Relaxed structures: La2PdNi3As4

In La2PdNi3As4, a fraction x of the Pd atoms was replaced by Ag. Every composition used one cell of 20 atoms with 2 of these sites, and the atoms and the lattice relaxed.

La2PdNi3As4 (P-4m2), relaxed in r2SCAN (VASP):
{"group": "P-4m2", "cell": {"a": 4.306, "c": 9.523}, "sites": [["As", "1c", 0.5, 0.5, 0.5], ["As", "1d", 0, 0, 0.5], ["As", "2g", 0, 0.5, 0.138], ["La", "2g", 0, 0.5, 0.7475], ["Ni", "1a", 0, 0, 0], ["Ni", "2g", 0, 0.5, 0.3898], ["Pd", "1b", 0.5, 0.5, 0]]}

La2PdNi3As4 (P-4m2), relaxed in PBEsol (VASP):
{"group": "P-4m2", "cell": {"a": 4.258, "c": 9.473}, "sites": [["As", "1c", 0.5, 0.5, 0.5], ["As", "1d", 0, 0, 0.5], ["As", "2g", 0, 0.5, 0.1375], ["La", "2g", 0, 0.5, 0.7473], ["Ni", "1a", 0, 0, 0], ["Ni", "2g", 0, 0.5, 0.3876], ["Pd", "1b", 0.5, 0.5, 0]]}

La4AgPdNi6As8 (I-42m), relaxed in PBEsol (VASP):
{"group": "I-42m", "cell": {"a": 6.036, "c": 19.033}, "sites": [["Ag", "2a", 0, 0, 0], ["As", "4d", 0, 0.5, 0.25], ["As", "4e", 0, 0, 0.2499], ["As", "8i", 0.246, 0.246, 0.5704], ["La", "8i", 0.2493, 0.2493, 0.3727], ["Ni", "4c", 0, 0.5, 0], ["Ni", "8i", 0.25, 0.25, 0.6946], ["Pd", "2b", 0, 0, 0.5]]}

La2AgNi3As4 (P-4m2), relaxed in r2SCAN (VASP):
{"group": "P-4m2", "cell": {"a": 4.322, "c": 9.675}, "sites": [["Ag", "1b", 0.5, 0.5, 0], ["As", "1c", 0.5, 0.5, 0.5], ["As", "1d", 0, 0, 0.5], ["As", "2g", 0, 0.5, 0.1457], ["La", "2g", 0, 0.5, 0.7427], ["Ni", "1a", 0, 0, 0], ["Ni", "2g", 0, 0.5, 0.3933]]}

La2AgNi3As4 (P-4m2), relaxed in PBEsol (VASP):
{"group": "P-4m2", "cell": {"a": 4.273, "c": 9.604}, "sites": [["Ag", "1b", 0.5, 0.5, 0], ["As", "1c", 0.5, 0.5, 0.5], ["As", "1d", 0, 0, 0.5], ["As", "2g", 0, 0.5, 0.1446], ["La", "2g", 0, 0.5, 0.7432], ["Ni", "1a", 0, 0, 0], ["Ni", "2g", 0, 0.5, 0.3908]]}
